Computed properties of Cu2Ga2Te3Se (C2)

Cu2Ga2Te3Se was derived from CuGaSe2 (I-42d) by replacing 75% of the Se by Te in an ordered pattern.

r2SCAN: meta-GGA DFT (VASP), gave the structure
HSE06: hybrid DFT (VASP), at the r2SCAN geometry
PBEsol: plane-wave DFT (VASP), relaxed for itself

Computing times, on virtual CPUs of a shared Intel Xeon server
Method | k-points | One run
r2SCAN (VASP) | 6×6×6 | 4.6 min on 12 CPUs
PBEsol (VASP) | 6×6×6 | 4.3 min on 2 CPUs
SCAN+rVV10 (VASP) | 6×6×6 | 14 min on 4 CPUs
HSE06 (VASP) | 3×3×3 | 5.2 min on 8 CPUs
r2SCANh (VASP) | 3×3×3 | 4.5 min on 8 CPUs
One run is the wall time to compute the 8-atom cell from scratch, at fixed geometry with those k-points, plus any analysis of its bands, orbitals and charges, which differs between methods.

Spin-orbit coupling is left out of the properties listed below, though the crystal holds Te. The thermal expansion is from quasi-harmonic theory to first order, for the perfect crystal. Against 74 measured crystals, r2SCAN's mean coefficient was typically 10% off, and one time in ten 30% or more. PBEsol's was no worse, at 9% and 21%. The phonons were computed in supercells, with k-meshes of their own.

The crystal is monoclinic (C2). Its primitive cell in POSCAR format:
Cu2Ga2Te3Se
1.0
-2.9673 2.9415 5.8808
2.9673 -2.9841 5.9023
2.9673 2.9841 -5.9023
Cu Ga Te Se
2 2 3 1
Direct
0.7569 0.2562 0.5251
0.9931 0.0182 0.9994
0.2362 0.7346 0.4775
0.5138 0.4913 0.9985
0.6384 0.6238 0.5116
0.375 0.882 0.007
0.1116 0.1232 0.4853
0.875 0.3705 0.9955

Property | r2SCAN | HSE06 | PBEsol
Band gap (eV) | 0.64 | 1.28 | 0.27
Formation energy (eV/atom) | −0.396 | n/a | −0.285
Volume per atom (Å³) | 25.90 | n/a | 25.41
Mean linear thermal expansion coefficient at 300 K (10⁻⁶/K) | 9.55 | n/a | 8.06

In r2SCAN the gap is direct; the valence edge is mainly Cu d and Te p.

At 0 K, r2SCAN finds no imaginary vibration at the zone centre. Its r2SCAN energy of mixing from CuGaSe2 and CuGaTe2 in the I-42d structure is +12 meV/atom.